PbZn5S3Se3 (P3m1)

PbZn5S3Se3 was derived from CdZn5S3Se3 (P3m1; itself made from ZnS by substitution) by replacing Cd by Pb.

We optimised the atoms and lattice with plane-wave PBE in GPAW, keeping the symmetry. We then ran the hybrid HSE06 (VASP) on the result. For comparison we relaxed it with the machine-learned potential MACE-MPA-0.

Computing times, on virtual CPUs of a shared server
Method | k-points | One run
PBE (GPAW) | 8×8×1 | 3.5 min on 2 CPUs
r2SCAN+D3(BJ) (VASP) | 8×8×1 | not given
HSE06 (VASP) | 4×4×1 | not given
MACE-MPA-0 | n/a | under 1 s on 1 CPU
One run is the wall time to compute the 12-atom cell from scratch, at fixed geometry with those k-points, plus any analysis of its bands, orbitals and charges, which differs between methods.

A machine-learned potential finds that this structure, once disturbed, distorts and gains at least 31 meV per atom. Spin-orbit coupling is left out of the properties listed below, though the crystal holds Pb. The formation energy's elemental references include the S8 molecule.

The crystal is trigonal (P3m1). Its primitive cell in extended XYZ format, in Å:
12
Lattice="3.4684 2.0025 0 -3.4684 2.0025 0 0 0 20.725" pbc="T T T"
S 0 0 2.674
S 0 0 12.394
S -1.156 2.002 16.974
Zn 0 0 0.284
Zn -1.156 2.002 3.342
Zn 1.156 2.002 6.685
Zn 0 0 10.013
Zn 1.156 2.002 17.672
Se -1.156 2.002 5.858
Se 1.156 2.002 9.193
Se 1.156 2.002 20.18
Pb -1.156 2.002 13.899

Pb has 4 S at 2.76 to 3.07 Å.

At 0 K, MACE-MPA-0 finds it unstable against strain.

Property | Method and value
Band gap (eV) | PBE gives 0.76, HSE06 gives 1.46
Formation energy (eV/atom) | PBE gives −0.654, MACE-MPA-0 gives −0.666
Volume per atom (Å³) | PBE gives 23.99, MACE-MPA-0 gives 24.17
Harmonic-mean electron mass (m_e) | PBE gives 0.878
Harmonic-mean hole mass (m_e) | PBE gives 0.48

In PBE the gap is indirect.